Relaxed structures: BaSrZrTiO6

In BaSrZrTiO6, every Ti atom was replaced by Sn, Hf or Pb. Each began in the structure of BaSrZrTiO6, and the atoms and the lattice relaxed within its symmetry.

BaSrZrSnO6 (Pmmm), unstable to distortion according to a learned potential, relaxed in LDA (VASP):
{"group": "Pmmm", "cell": {"a": 4.114, "b": 5.774, "c": 5.789}, "sites": [["Ba", "1f", 0.5, 0.5, 0], ["O", "1b", 0.5, 0, 0], ["O", "1h", 0.5, 0.5, 0.5], ["O", "4u", 0, 0.2449, 0.2523], ["Sn", "1a", 0, 0, 0], ["Sr", "1d", 0.5, 0, 0.5], ["Zr", "1g", 0, 0.5, 0.5]]}

BaSrZrHfO6 (Pmmm), unstable to distortion according to a learned potential, relaxed in LDA (VASP):
{"group": "Pmmm", "cell": {"a": 4.111, "b": 5.817, "c": 5.82}, "sites": [["Ba", "1d", 0.5, 0, 0.5], ["Hf", "1a", 0, 0, 0], ["O", "1b", 0.5, 0, 0], ["O", "1h", 0.5, 0.5, 0.5], ["O", "4u", 0, 0.2519, 0.2455], ["Sr", "1f", 0.5, 0.5, 0], ["Zr", "1g", 0, 0.5, 0.5]]}

BaSrZrPbO6 (Pmmm), unstable to distortion according to a learned potential, relaxed in LDA (VASP):
{"group": "Pmmm", "cell": {"a": 4.183, "b": 5.871, "c": 5.907}, "sites": [["Ba", "1f", 0.5, 0.5, 0], ["O", "1b", 0.5, 0, 0], ["O", "1h", 0.5, 0.5, 0.5], ["O", "4u", 0, 0.2508, 0.2582], ["Pb", "1a", 0, 0, 0], ["Sr", "1d", 0.5, 0, 0.5], ["Zr", "1g", 0, 0.5, 0.5]]}

BaSrZrHfO6 (Pmmm), held on the lattice of BaSrZrTiO6, relaxed in LDA (VASP):
{"group": "Pmmm", "cell": {"a": 4.042, "b": 5.668, "c": 5.675}, "sites": [["Ba", "1d", 0.5, 0, 0.5], ["Hf", "1a", 0, 0, 0], ["O", "1b", 0.5, 0, 0], ["O", "1h", 0.5, 0.5, 0.5], ["O", "4u", 0, 0.2528, 0.2448], ["Sr", "1f", 0.5, 0.5, 0], ["Zr", "1g", 0, 0.5, 0.5]]}
